Relaxed structures: Pb4Zr2Sb2O13

A uniaxial stress strained Pb4Zr2Sb2O13 along [100]. Positive strain is tensile. Indices refer to the conventional cell of the ordered crystal (Imm2). The atoms and the rest of the lattice relaxed, so that the only stress is the imposed one.

Pb4Zr2Sb2O13 (Imm2), relaxed in r2SCAN (VASP):
{"group": "Imm2", "cell": {"a": 7.545, "b": 7.583, "c": 10.693}, "sites": [["O", "2a", 0, 0, 0.4238], ["O", "2a", 0, 0, 0.8134], ["O", "2b", 0, 0.5, 0.1835], ["O", "2b", 0, 0.5, 0.5853], ["O", "2b", 0, 0.5, 0.879], ["O", "8e", 0.203, 0.1869, 0.6258], ["O", "8e", 0.2054, 0.3113, 0.3731], ["Pb", "4c", 0.2463, 0.5, 0.7476], ["Pb", "4d", 0, 0.2484, 0.0005], ["Sb", "4c", 0.2494, 0, 0.7494], ["Zr", "4d", 0, 0.2486, 0.4997]]}

Pb4Zr2Sb2O13 (Imm2), relaxed in PBEsol (VASP):
{"group": "Imm2", "cell": {"a": 7.537, "b": 7.557, "c": 10.672}, "sites": [["O", "2a", 0, 0, 0.4231], ["O", "2a", 0, 0, 0.8159], ["O", "2b", 0, 0.5, 0.1809], ["O", "2b", 0, 0.5, 0.5846], ["O", "2b", 0, 0.5, 0.8792], ["O", "8e", 0.2033, 0.1888, 0.6252], ["O", "8e", 0.2055, 0.3094, 0.3735], ["Pb", "4c", 0.2467, 0.5, 0.7483], ["Pb", "4d", 0, 0.2481, 0.001], ["Sb", "4c", 0.2494, 0, 0.7493], ["Zr", "4d", 0, 0.2489, 0.4997]]}

Pb4Zr2Sb2O13 (Imm2), -1.2% uniaxial strain along [100], relaxed in r2SCAN (VASP):
{"group": "Imm2", "cell": {"a": 7.454, "b": 7.596, "c": 10.747}, "sites": [["O", "2a", 0, 0, 0.4243], ["O", "2a", 0, 0, 0.814], ["O", "2b", 0, 0.5, 0.1829], ["O", "2b", 0, 0.5, 0.5843], ["O", "2b", 0, 0.5, 0.8795], ["O", "8e", 0.2031, 0.1867, 0.6261], ["O", "8e", 0.2054, 0.3111, 0.3724], ["Pb", "4c", 0.2484, 0.5, 0.7487], ["Pb", "4d", 0, 0.2478, 0.9999], ["Sb", "4c", 0.2497, 0, 0.7492], ["Zr", "4d", 0, 0.249, 0.5002]]}

Pb4Zr2Sb2O13 (Imm2), -1.2% uniaxial strain along [100], relaxed in PBEsol (VASP):
{"group": "Imm2", "cell": {"a": 7.447, "b": 7.573, "c": 10.726}, "sites": [["O", "2a", 0, 0, 0.1801], ["O", "2a", 0, 0, 0.5838], ["O", "2a", 0, 0, 0.8796], ["O", "2b", 0, 0.5, 0.4237], ["O", "2b", 0, 0.5, 0.8166], ["O", "8e", 0.2034, 0.3114, 0.6256], ["O", "8e", 0.2054, 0.1907, 0.3727], ["Pb", "4c", 0.2487, 0, 0.7492], ["Pb", "4d", 0, 0.2523, 0.0005], ["Sb", "4c", 0.2496, 0.5, 0.7492], ["Zr", "4d", 0, 0.2507, 0.5]]}

Pb4Zr2Sb2O13 (Imm2), -2.4% uniaxial strain along [100], relaxed in r2SCAN (VASP):
{"group": "Imm2", "cell": {"a": 7.363, "b": 7.611, "c": 10.802}, "sites": [["O", "2a", 0, 0, 0.4246], ["O", "2a", 0, 0, 0.8148], ["O", "2b", 0, 0.5, 0.182], ["O", "2b", 0, 0.5, 0.5832], ["O", "2b", 0, 0.5, 0.8802], ["O", "8e", 0.2032, 0.1865, 0.6265], ["O", "8e", 0.2053, 0.3109, 0.3716], ["Pb", "4c", 0.2497, 0, 0.2499], ["Pb", "4d", 0, 0.2472, 0.9996], ["Sb", "4c", 0.2498, 0, 0.7491], ["Zr", "4d", 0, 0.2495, 0.5005]]}

Pb4Zr2Sb2O13 (Imm2), -2.4% uniaxial strain along [100], relaxed in PBEsol (VASP):
{"group": "Imm2", "cell": {"a": 7.356, "b": 7.588, "c": 10.781}, "sites": [["O", "2a", 0, 0, 0.1791], ["O", "2a", 0, 0, 0.5826], ["O", "2a", 0, 0, 0.8803], ["O", "2b", 0, 0.5, 0.4242], ["O", "2b", 0, 0.5, 0.8176], ["O", "8e", 0.2035, 0.3116, 0.626], ["O", "8e", 0.2053, 0.1909, 0.3719], ["Pb", "4c", 0.2494, 0.5, 0.2503], ["Pb", "4d", 0, 0.2528, 0.0002], ["Sb", "4c", 0.2498, 0.5, 0.749], ["Zr", "4d", 0, 0.2502, 0.5003]]}

Pb4Zr2Sb2O13 (Imm2), -3.6% uniaxial strain along [100], relaxed in r2SCAN (VASP):
{"group": "Imm2", "cell": {"a": 7.273, "b": 7.625, "c": 10.857}, "sites": [["O", "2a", 0, 0, 0.4247], ["O", "2a", 0, 0, 0.8158], ["O", "2b", 0, 0.5, 0.1808], ["O", "2b", 0, 0.5, 0.5815], ["O", "2b", 0, 0.5, 0.8813], ["O", "8e", 0.2032, 0.1862, 0.6267], ["O", "8e", 0.2052, 0.3105, 0.3705], ["Pb", "4c", 0.2477, 0, 0.2516], ["Pb", "4d", 0, 0.2466, 0.9997], ["Sb", "4c", 0.2498, 0, 0.7488], ["Zr", "4d", 0, 0.2501, 0.5007]]}

Pb4Zr2Sb2O13 (Imm2), -3.6% uniaxial strain along [100], relaxed in PBEsol (VASP):
{"group": "Imm2", "cell": {"a": 7.266, "b": 7.604, "c": 10.836}, "sites": [["O", "2a", 0, 0, 0.4246], ["O", "2a", 0, 0, 0.8187], ["O", "2b", 0, 0.5, 0.1778], ["O", "2b", 0, 0.5, 0.5812], ["O", "2b", 0, 0.5, 0.8811], ["O", "8e", 0.2034, 0.1882, 0.6264], ["O", "8e", 0.2051, 0.3088, 0.3709], ["Pb", "4c", 0.2476, 0, 0.2515], ["Pb", "4d", 0, 0.2466, 0.0001], ["Sb", "4c", 0.2499, 0, 0.7489], ["Zr", "4d", 0, 0.2503, 0.5006]]}

Pb4Zr2Sb2O13 (Imm2), -3.6% uniaxial strain along [100], other dimensions held, relaxed in r2SCAN (VASP):
{"group": "Imm2", "cell": {"a": 7.273, "b": 7.583, "c": 10.694}, "sites": [["O", "2a", 0, 0, 0.1804], ["O", "2a", 0, 0, 0.5834], ["O", "2a", 0, 0, 0.8815], ["O", "2b", 0, 0.5, 0.4237], ["O", "2b", 0, 0.5, 0.8161], ["O", "8e", 0.204, 0.3131, 0.6263], ["O", "8e", 0.2061, 0.1901, 0.3711], ["Pb", "4c", 0.248, 0.5, 0.2499], ["Pb", "4d", 0, 0.2542, 0.0011], ["Sb", "4c", 0.2497, 0.5, 0.7489], ["Zr", "4d", 0, 0.2502, 0.5002]]}

Pb4Zr2Sb2O13 (Imm2), -3.6% uniaxial strain along [100], other dimensions held, relaxed in PBEsol (VASP):
{"group": "Imm2", "cell": {"a": 7.266, "b": 7.556, "c": 10.672}, "sites": [["O", "2a", 0, 0, 0.4235], ["O", "2a", 0, 0, 0.8189], ["O", "2b", 0, 0.5, 0.1774], ["O", "2b", 0, 0.5, 0.5832], ["O", "2b", 0, 0.5, 0.8812], ["O", "8e", 0.2043, 0.1891, 0.6261], ["O", "8e", 0.2062, 0.3081, 0.3715], ["Pb", "4c", 0.2477, 0, 0.2497], ["Pb", "4d", 0, 0.2455, 0.0014], ["Sb", "4c", 0.2497, 0, 0.749], ["Zr", "4d", 0, 0.25, 0.5001]]}
